Relaxed structures: Na2TlFeO4

In Na2TlFeO4, one Tl atom in 4 was replaced by Al, Sn or Hf. All runs used one cell of 32 atoms, in which the atoms and the lattice relaxed.

Na2TlFeO4 (P2/m), spin-polarized, relaxed in r2SCAN+rVV10:
{"group": "P2/m", "cell": {"a": 5.556, "b": 3.194, "c": 5.671, "beta": 108.99}, "sites": [["Fe", "1g", 0.5, 0, 0.5], ["Na", "1a", 0, 0, 0], ["Na", "1e", 0.5, 0.5, 0], ["O", "2m", 0.2693, 0, 0.7165], ["O", "2n", 0.2848, 0.5, 0.2908], ["Tl", "1f", 0, 0.5, 0.5]]}

Na2TlFeO4 (P2/m), spin-polarized, relaxed in r2SCAN0:
{"group": "P2/m", "cell": {"a": 5.53, "b": 3.17, "c": 5.678, "beta": 108.97}, "sites": [["Fe", "1g", 0.5, 0, 0.5], ["Na", "1a", 0, 0, 0], ["Na", "1e", 0.5, 0.5, 0], ["O", "2m", 0.2656, 0, 0.7133], ["O", "2n", 0.2848, 0.5, 0.2936], ["Tl", "1f", 0, 0.5, 0.5]]}

Al substituting for Tl in Na2TlFeO4 (P2/m), 1 in 4, spin-polarized, relaxed in r2SCAN:
{"group": "P2/m", "cell": {"a": 6.485, "b": 6.306, "c": 9.051, "beta": 92.72}, "sites": [["Al", "1f", 0, 0.5, 0.5], ["Fe", "4o", 0.2412, 0.2562, 0.7422], ["Na", "1a", 0, 0, 0], ["Na", "1b", 0, 0.5, 0], ["Na", "1g", 0.5, 0, 0.5], ["Na", "1h", 0.5, 0.5, 0.5], ["Na", "4o", 0.2513, 0.2536, 0.2542], ["O", "2m", 0.0358, 0, 0.7462], ["O", "2m", 0.4566, 0, 0.7457], ["O", "2n", 0.0232, 0.5, 0.7191], ["O", "2n", 0.4559, 0.5, 0.751], ["O", "4o", 0.2154, 0.2799, 0.5174], ["O", "4o", 0.254, 0.2518, 0.9714], ["Tl", "1c", 0, 0, 0.5], ["Tl", "1d", 0.5, 0, 0], ["Tl", "1e", 0.5, 0.5, 0]]}

Al substituting for Tl in Na2TlFeO4 (P2/m), 1 in 4, spin-polarized, relaxed in PBEsol:
{"group": "P2/m", "cell": {"a": 6.487, "b": 6.351, "c": 8.992, "beta": 92.99}, "sites": [["Al", "1f", 0, 0.5, 0.5], ["Fe", "4o", 0.2404, 0.2577, 0.7426], ["Na", "1a", 0, 0, 0], ["Na", "1b", 0, 0.5, 0], ["Na", "1g", 0.5, 0, 0.5], ["Na", "1h", 0.5, 0.5, 0.5], ["Na", "4o", 0.2516, 0.253, 0.254], ["O", "2m", 0.0374, 0, 0.7456], ["O", "2m", 0.4592, 0, 0.7474], ["O", "2n", 0.0211, 0.5, 0.7187], ["O", "2n", 0.4544, 0.5, 0.7511], ["O", "4o", 0.2163, 0.2803, 0.5199], ["O", "4o", 0.2525, 0.2526, 0.9676], ["Tl", "1c", 0, 0, 0.5], ["Tl", "1d", 0.5, 0, 0], ["Tl", "1e", 0.5, 0.5, 0]]}

Al substituting for Tl in Na2TlFeO4 (P2/m), 1 in 4, spin-polarized, relaxed in r2SCAN+rVV10:
{"group": "P2/m", "cell": {"a": 6.455, "b": 6.287, "c": 9.015, "beta": 92.56}, "sites": [["Al", "1f", 0, 0.5, 0.5], ["Fe", "4o", 0.241, 0.2561, 0.7425], ["Na", "1a", 0, 0, 0], ["Na", "1b", 0, 0.5, 0], ["Na", "1g", 0.5, 0, 0.5], ["Na", "1h", 0.5, 0.5, 0.5], ["Na", "4o", 0.2516, 0.2534, 0.2537], ["O", "2m", 0.0349, 0, 0.7468], ["O", "2m", 0.4571, 0, 0.7455], ["O", "2n", 0.0226, 0.5, 0.7198], ["O", "2n", 0.4566, 0.5, 0.7507], ["O", "4o", 0.2162, 0.2797, 0.517], ["O", "4o", 0.2531, 0.2517, 0.9721], ["Tl", "1c", 0, 0, 0.5], ["Tl", "1d", 0.5, 0, 0], ["Tl", "1e", 0.5, 0.5, 0]]}

Al substituting for Tl in Na2TlFeO4 (P2/m), 1 in 4, spin-polarized, relaxed in HSE06:
{"group": "P2/m", "cell": {"a": 6.502, "b": 6.281, "c": 9.065, "beta": 93.06}, "sites": [["Al", "1f", 0, 0.5, 0.5], ["Fe", "4o", 0.2419, 0.2557, 0.7421], ["Na", "1a", 0, 0, 0], ["Na", "1b", 0, 0.5, 0], ["Na", "1g", 0.5, 0, 0.5], ["Na", "1h", 0.5, 0.5, 0.5], ["Na", "4o", 0.2506, 0.2541, 0.2549], ["O", "2m", 0.037, 0, 0.7448], ["O", "2m", 0.4555, 0, 0.7465], ["O", "2n", 0.0254, 0.5, 0.7192], ["O", "2n", 0.4553, 0.5, 0.7522], ["O", "4o", 0.2143, 0.2784, 0.5177], ["O", "4o", 0.2573, 0.2515, 0.9716], ["Tl", "1c", 0, 0, 0.5], ["Tl", "1d", 0.5, 0, 0], ["Tl", "1e", 0.5, 0.5, 0]]}

Al substituting for Tl in Na2TlFeO4 (P2/m), 1 in 4, spin-polarized, relaxed in r2SCAN0:
{"group": "P2/m", "cell": {"a": 6.446, "b": 6.24, "c": 9.0, "beta": 92.82}, "sites": [["Al", "1f", 0, 0.5, 0.5], ["Fe", "4o", 0.2416, 0.2554, 0.7425], ["Na", "1a", 0, 0, 0], ["Na", "1b", 0, 0.5, 0], ["Na", "1g", 0.5, 0, 0.5], ["Na", "1h", 0.5, 0.5, 0.5], ["Na", "4o", 0.251, 0.2542, 0.2547], ["O", "2m", 0.036, 0, 0.7453], ["O", "2m", 0.4556, 0, 0.7465], ["O", "2n", 0.0251, 0.5, 0.7199], ["O", "2n", 0.4559, 0.5, 0.7521], ["O", "4o", 0.2148, 0.2782, 0.5173], ["O", "4o", 0.2566, 0.2514, 0.9723], ["Tl", "1c", 0, 0, 0.5], ["Tl", "1d", 0.5, 0, 0], ["Tl", "1e", 0.5, 0.5, 0]]}

Sn substituting for Tl in Na2TlFeO4 (P2/m), 1 in 4, spin-polarized, relaxed in r2SCAN:
{"group": "P2/m", "cell": {"a": 6.544, "b": 6.394, "c": 9.142, "beta": 91.7}, "sites": [["Fe", "4o", 0.2496, 0.2494, 0.7499], ["Na", "1a", 0, 0, 0], ["Na", "1b", 0, 0.5, 0], ["Na", "1g", 0.5, 0, 0.5], ["Na", "1h", 0.5, 0.5, 0.5], ["Na", "4o", 0.2517, 0.25, 0.249], ["O", "2m", 0.0384, 0, 0.7438], ["O", "2m", 0.4576, 0, 0.748], ["O", "2n", 0.0216, 0.5, 0.7279], ["O", "2n", 0.4522, 0.5, 0.7518], ["O", "4o", 0.227, 0.2681, 0.5162], ["O", "4o", 0.2547, 0.2517, 0.9731], ["Sn", "1f", 0, 0.5, 0.5], ["Tl", "1c", 0, 0, 0.5], ["Tl", "1d", 0.5, 0, 0], ["Tl", "1e", 0.5, 0.5, 0]]}

Sn substituting for Tl in Na2TlFeO4 (P2/m), 1 in 4, spin-polarized, relaxed in PBEsol:
{"group": "P2/m", "cell": {"a": 6.547, "b": 6.412, "c": 9.117, "beta": 91.84}, "sites": [["Fe", "4o", 0.2503, 0.2494, 0.7497], ["Na", "1a", 0, 0, 0], ["Na", "1b", 0, 0.5, 0], ["Na", "1g", 0.5, 0, 0.5], ["Na", "1h", 0.5, 0.5, 0.5], ["Na", "4o", 0.2513, 0.2497, 0.2492], ["O", "2m", 0.0406, 0, 0.744], ["O", "2m", 0.4581, 0, 0.7487], ["O", "2n", 0.018, 0.5, 0.7282], ["O", "2n", 0.4478, 0.5, 0.7514], ["O", "4o", 0.2284, 0.2674, 0.5189], ["O", "4o", 0.2546, 0.252, 0.9706], ["Sn", "1f", 0, 0.5, 0.5], ["Tl", "1c", 0, 0, 0.5], ["Tl", "1d", 0.5, 0, 0], ["Tl", "1e", 0.5, 0.5, 0]]}

Sn substituting for Tl in Na2TlFeO4 (P2/m), 1 in 4, spin-polarized, relaxed in r2SCAN+rVV10:
{"group": "P2/m", "cell": {"a": 6.511, "b": 6.373, "c": 9.102, "beta": 91.54}, "sites": [["Fe", "4o", 0.2494, 0.2495, 0.75], ["Na", "1a", 0, 0, 0], ["Na", "1b", 0, 0.5, 0], ["Na", "1g", 0.5, 0, 0.5], ["Na", "1h", 0.5, 0.5, 0.5], ["Na", "4o", 0.2521, 0.2498, 0.2487], ["O", "2m", 0.0374, 0, 0.7444], ["O", "2m", 0.4584, 0, 0.7479], ["O", "2n", 0.0214, 0.5, 0.7287], ["O", "2n", 0.4533, 0.5, 0.7514], ["O", "4o", 0.228, 0.2679, 0.5159], ["O", "4o", 0.2539, 0.2517, 0.9738], ["Sn", "1f", 0, 0.5, 0.5], ["Tl", "1c", 0, 0, 0.5], ["Tl", "1d", 0.5, 0, 0], ["Tl", "1e", 0.5, 0.5, 0]]}

Sn substituting for Tl in Na2TlFeO4 (P2/m), 1 in 4, spin-polarized, relaxed in HSE06:
{"group": "P2/m", "cell": {"a": 6.565, "b": 6.377, "c": 9.161, "beta": 92.04}, "sites": [["Fe", "4o", 0.2499, 0.2494, 0.75], ["Na", "1a", 0, 0, 0], ["Na", "1b", 0, 0.5, 0], ["Na", "1g", 0.5, 0, 0.5], ["Na", "1h", 0.5, 0.5, 0.5], ["Na", "4o", 0.2514, 0.2503, 0.2494], ["O", "2m", 0.0389, 0, 0.7416], ["O", "2m", 0.4557, 0, 0.748], ["O", "2n", 0.0243, 0.5, 0.7268], ["O", "2n", 0.4526, 0.5, 0.7527], ["O", "4o", 0.2245, 0.2678, 0.5169], ["O", "4o", 0.2566, 0.2518, 0.9712], ["Sn", "1f", 0, 0.5, 0.5], ["Tl", "1c", 0, 0, 0.5], ["Tl", "1d", 0.5, 0, 0], ["Tl", "1e", 0.5, 0.5, 0]]}

Sn substituting for Tl in Na2TlFeO4 (P2/m), 1 in 4, spin-polarized, relaxed in r2SCAN0:
{"group": "P2/m", "cell": {"a": 6.512, "b": 6.331, "c": 9.109, "beta": 91.75}, "sites": [["Fe", "4o", 0.2494, 0.2495, 0.7499], ["Na", "1a", 0, 0, 0], ["Na", "1b", 0, 0.5, 0], ["Na", "1g", 0.5, 0, 0.5], ["Na", "1h", 0.5, 0.5, 0.5], ["Na", "4o", 0.2522, 0.2502, 0.249], ["O", "2m", 0.0372, 0, 0.7416], ["O", "2m", 0.4543, 0, 0.7462], ["O", "2n", 0.0241, 0.5, 0.7267], ["O", "2n", 0.4533, 0.5, 0.7514], ["O", "4o", 0.2246, 0.2679, 0.5167], ["O", "4o", 0.2546, 0.2529, 0.9701], ["Sn", "1f", 0, 0.5, 0.5], ["Tl", "1c", 0, 0, 0.5], ["Tl", "1d", 0.5, 0, 0], ["Tl", "1e", 0.5, 0.5, 0]]}

Hf substituting for Tl in Na2TlFeO4 (P2/m), 1 in 4, spin-polarized, relaxed in r2SCAN (doubtful):
{"group": "P2/m", "cell": {"a": 6.556, "b": 6.406, "c": 9.124, "beta": 91.82}, "sites": [["Fe", "4o", 0.2503, 0.25, 0.7491], ["Hf", "1f", 0, 0.5, 0.5], ["Na", "1a", 0, 0, 0], ["Na", "1b", 0, 0.5, 0], ["Na", "1g", 0.5, 0, 0.5], ["Na", "1h", 0.5, 0.5, 0.5], ["Na", "4o", 0.2529, 0.2491, 0.2481], ["O", "2m", 0.0374, 0, 0.7414], ["O", "2m", 0.4572, 0, 0.7484], ["O", "2n", 0.0212, 0.5, 0.7297], ["O", "2n", 0.4511, 0.5, 0.7521], ["O", "4o", 0.2293, 0.2697, 0.5161], ["O", "4o", 0.2554, 0.2493, 0.9736], ["Tl", "1c", 0, 0, 0.5], ["Tl", "1d", 0.5, 0, 0], ["Tl", "1e", 0.5, 0.5, 0]]}

Hf substituting for Tl in Na2TlFeO4 (P2/m), 1 in 4, spin-polarized, relaxed in PBEsol:
{"group": "P2/m", "cell": {"a": 6.558, "b": 6.424, "c": 9.088, "beta": 92.02}, "sites": [["Fe", "4o", 0.251, 0.2507, 0.7484], ["Hf", "1f", 0, 0.5, 0.5], ["Na", "1a", 0, 0, 0], ["Na", "1b", 0, 0.5, 0], ["Na", "1g", 0.5, 0, 0.5], ["Na", "1h", 0.5, 0.5, 0.5], ["Na", "4o", 0.2524, 0.2487, 0.2482], ["O", "2m", 0.0399, 0, 0.7411], ["O", "2m", 0.4582, 0, 0.7487], ["O", "2n", 0.0154, 0.5, 0.7293], ["O", "2n", 0.4454, 0.5, 0.7514], ["O", "4o", 0.23, 0.2705, 0.5188], ["O", "4o", 0.255, 0.2494, 0.9706], ["Tl", "1c", 0, 0, 0.5], ["Tl", "1d", 0.5, 0, 0], ["Tl", "1e", 0.5, 0.5, 0]]}

Hf substituting for Tl in Na2TlFeO4 (P2/m), 1 in 4, spin-polarized, relaxed in r2SCAN+rVV10:
{"group": "P2/m", "cell": {"a": 6.522, "b": 6.384, "c": 9.088, "beta": 91.68}, "sites": [["Fe", "4o", 0.2502, 0.25, 0.7492], ["Hf", "1f", 0, 0.5, 0.5], ["Na", "1a", 0, 0, 0], ["Na", "1b", 0, 0.5, 0], ["Na", "1g", 0.5, 0, 0.5], ["Na", "1h", 0.5, 0.5, 0.5], ["Na", "4o", 0.2532, 0.2489, 0.2478], ["O", "2m", 0.0365, 0, 0.7419], ["O", "2m", 0.4581, 0, 0.7482], ["O", "2n", 0.0211, 0.5, 0.7303], ["O", "2n", 0.4525, 0.5, 0.7519], ["O", "4o", 0.2304, 0.2695, 0.5158], ["O", "4o", 0.2545, 0.2492, 0.9742], ["Tl", "1c", 0, 0, 0.5], ["Tl", "1d", 0.5, 0, 0], ["Tl", "1e", 0.5, 0.5, 0]]}

Hf substituting for Tl in Na2TlFeO4 (P2/m), 1 in 4, spin-polarized, relaxed in HSE06:
32
Lattice="0.0021 -6.3861 0.0004 3.6965 -0.0015 5.4443 -7.384 0.0021 5.4145" pbc="T T T"
O -1.879 -6.272 1.569
O 0.852 -4.786 1.603
O -1.882 -3.308 1.57
O 0.989 -1.594 1.63
Hf -0.92 -4.789 2.715
Fe 1.85 -3.195 2.727
Tl -0.921 -1.596 2.715
Fe 1.85 -0.005 2.73
O -2.693 -4.792 3.827
O -2.831 -1.598 3.8
O 2.601 -1.596 3.847
O 0.042 -6.27 3.86
O 0.038 -3.307 3.861
Na -4.612 -4.788 5.422
Na 0.928 -4.79 5.437
Na -4.613 -1.595 5.422
Na 0.927 -1.597 5.437
Na -1.847 -3.189 5.453
Na -1.846 -0.006 5.454
O -3.871 -3.196 6.978
O -0.747 -1.598 7.027
O -3.872 0.001 6.977
O -0.752 -4.79 7.074
Fe 0.006 -6.385 8.147
Tl -2.764 -4.789 8.144
Fe 0.004 -3.189 8.144
Tl -2.765 -1.596 8.144
O -4.776 -4.789 9.215
O -1.657 -6.382 9.311
O -1.658 -3.194 9.312
Na -3.684 -3.186 10.835
Na -3.684 -0.003 10.836

Hf substituting for Tl in Na2TlFeO4 (P2/m), 1 in 4, spin-polarized, relaxed in r2SCAN0:
32
Lattice="0 -6.3434 -0.0005 3.6819 0.0005 5.3923 -7.3548 0.0004 5.3628" pbc="T T T"
O -1.878 -6.231 1.55
O -1.878 -3.283 1.55
O 0.852 -4.757 1.585
O 0.983 -1.586 1.604
Hf -0.918 -4.757 2.688
Fe -3.676 -3.17 2.679
Fe 1.841 -3.17 2.699
Tl -0.918 -1.586 2.689
Fe 1.839 -0.002 2.698
O 0.041 -6.231 3.827
O -2.688 -4.757 3.792
O 0.042 -3.284 3.827
O -2.82 -1.586 3.773
O 2.578 -1.587 3.815
Na -4.596 -4.757 5.37
Na 0.923 -4.757 5.385
Na -1.84 -3.165 5.409
Na -4.596 -1.585 5.37
Na 0.923 -1.585 5.385
Na -1.841 -0.006 5.408
O -3.871 -6.338 6.904
O -3.872 -3.176 6.903
O -0.746 -4.757 6.994
O -0.733 -1.583 6.955
Tl -2.755 -4.757 8.066
Tl -2.755 -1.585 8.066
Fe 0.005 -0.001 8.071
O -4.763 -4.757 9.137
O -1.638 -6.338 9.229
O -1.639 -3.175 9.228
Na -3.669 -3.165 10.724
Na -3.669 -0.005 10.724
